Co2Sn3Si (Pn-3m)

This crystal was derived from CoSi2 (Fm-3m) by replacing 75% of the Si by Sn in an ordered pattern.

How was it computed?
We optimised the atoms and lattice with plane-wave r2SCAN in VASP, keeping the symmetry. For comparison we relaxed it with PBEsol (VASP), the machine-learned potential PET-OMAD-S and LDA (GPAW).

Computing times, on virtual CPUs of a shared Intel Xeon server
Method | k-points | One run
r2SCAN (VASP) | 6×6×6 | not given
PBEsol (VASP) | 6×6×6 | not given
LDA (GPAW) | 6×6×6 | 2.2 min on 4 CPUs
PET-OMAD-S | n/a | under 1 s on 1 CPU
One run is the wall time to compute the 12-atom cell from scratch, at fixed geometry with those k-points, plus any analysis of its bands, orbitals and charges, which differs between methods.

A machine-learned potential finds that this structure, once disturbed, distorts and gains at least 15 meV per atom. The properties listed below are for a state with no moment on Co. The density of states is a broadened average over interpolated bands, and can be 20% or more from the value at the Fermi level itself.

What does the calculation predict?
Property | r2SCAN | PBEsol | PET-OMAD-S | LDA
Formation energy (eV/atom) | 0.070 | −0.115 | n/a | −0.148
Volume per atom (Å³) | 17.72 | 17.53 | 17.42 | 17.02
Bulk modulus (GPa) | n/a | 115 | 116 | 125
Density of states within 0.4 eV of E_F (states/eV per atom) | 0.48 | 0.53 | n/a | 0.50
Shear modulus (GPa) | n/a | n/a | 46 | 39
Debye temperature from elasticity (K) | n/a | n/a | 309 | 286

It has no band gap in r2SCAN.

What is known of its stability?
At 0 K, PBEsol finds it unstable, with imaginary vibration at the zone centre (down to 26i cm⁻¹). In r2SCAN it is unstable against its elements.

Where are the atoms?
The crystal is cubic (Pn-3m). Its primitive cell in POSCAR format:
Co2Sn3Si
1.0
-5.9688 0 0
0 0 5.9688
0 5.9688 0
Sn Si Co
6 2 4
Direct
0.75 0.25 0.25
0.75 0.75 0.75
0.25 0.75 0.25
0.25 0.75 0.75
0.25 0.25 0.25
0.75 0.25 0.75
0.25 0.25 0.75
0.75 0.75 0.25
0 0 0
0 0.5 0.5
0.5 0 0.5
0.5 0.5 0